Relaxed structures: MgHg4S4Te

In MgHg4S4Te, a fraction x of the S atoms was replaced by Se. Every composition used one cell of 20 atoms with 8 of these sites, and the atoms and the lattice relaxed.

MgHg4S4Te (I-4m2), relaxed in PBEsol (VASP):
{"group": "I-4m2", "cell": {"a": 4.249, "c": 29.354}, "sites": [["Hg", "4e", 0, 0, 0.1889], ["Hg", "4e", 0, 0, 0.4091], ["Mg", "2a", 0, 0, 0], ["S", "4f", 0, 0.5, 0.1399], ["S", "4f", 0, 0.5, 0.5425], ["Te", "2d", 0, 0.5, 0.75]]}

Mg2Hg8SeS7Te2 (C2), relaxed in PBEsol (VASP):
{"group": "C2", "cell": {"a": 6.036, "b": 29.458, "c": 6.037, "beta": 90.03}, "sites": [["Hg", "4c", 0.2387, 0.441, 0.2614], ["Hg", "4c", 0.2457, 0.0621, 0.2453], ["Hg", "4c", 0.2471, 0.6591, 0.2541], ["Hg", "4c", 0.2474, 0.3388, 0.7467], ["Mg", "4c", 0.2497, 0.7489, 0.7514], ["S", "2a", 0, 0.1117, 0], ["S", "2a", 0, 0.291, 0], ["S", "2a", 0, 0.7068, 0], ["S", "2b", 0, 0.2073, 0.5], ["S", "2b", 0, 0.389, 0.5], ["S", "2b", 0, 0.6096, 0.5], ["S", "2b", 0, 0.7907, 0.5], ["Se", "2a", 0, 0.8911, 0], ["Te", "2a", 0, 0.5015, 0], ["Te", "2b", 0, 0.0015, 0.5]]}

MgHg4Se2S2Te (C2), relaxed in PBEsol (VASP):
{"group": "C2", "cell": {"a": 6.113, "b": 29.861, "c": 6.113, "beta": 90.02}, "sites": [["Hg", "4c", 0.2381, 0.5599, 0.7424], ["Hg", "4c", 0.248, 0.9422, 0.749], ["Hg", "4c", 0.2484, 0.8381, 0.2492], ["Hg", "4c", 0.2493, 0.1588, 0.741], ["Mg", "4c", 0.2403, 0.2512, 0.258], ["S", "2a", 0, 0.2917, 0], ["S", "2b", 0, 0.2075, 0.5], ["S", "2b", 0, 0.6099, 0.5], ["S", "2b", 0, 0.7913, 0.5], ["Se", "2a", 0, 0.1085, 0], ["Se", "2a", 0, 0.7082, 0], ["Se", "2a", 0, 0.8902, 0], ["Se", "2b", 0, 0.3901, 0.5], ["Te", "2a", 0, 0.5005, 0], ["Te", "2b", 0, 0.0015, 0.5]]}

MgHg4Se3STe (C2221), relaxed in PBEsol (VASP):
{"group": "C222_1", "cell": {"a": 6.164, "b": 30.146, "c": 6.165}, "sites": [["Hg", "8c", 0.2484, 0.3077, 0.991], ["Hg", "8c", 0.2489, 0.0905, 0.9898], ["Mg", "4a", 0.2308, 0.5, 0], ["S", "4b", 0, 0.4571, 0.25], ["Se", "4b", 0, 0.0418, 0.25], ["Se", "4b", 0, 0.1428, 0.75], ["Se", "4b", 0, 0.36, 0.75], ["Te", "4b", 0, 0.251, 0.25]]}

MgHg4Se4Te (started in I-4m2), relaxed in PBEsol (VASP):
{"group": "F222", "cell": {"a": 6.211, "b": 6.213, "c": 30.546}, "sites": [["Hg", "8g", 0, 0, 0.1936], ["Hg", "8g", 0, 0, 0.4059], ["Mg", "4a", 0, 0, 0], ["Se", "8h", 0.25, 0.25, 0.1438], ["Se", "8h", 0.25, 0.25, 0.5446], ["Te", "4d", 0.25, 0.25, 0.75]]}
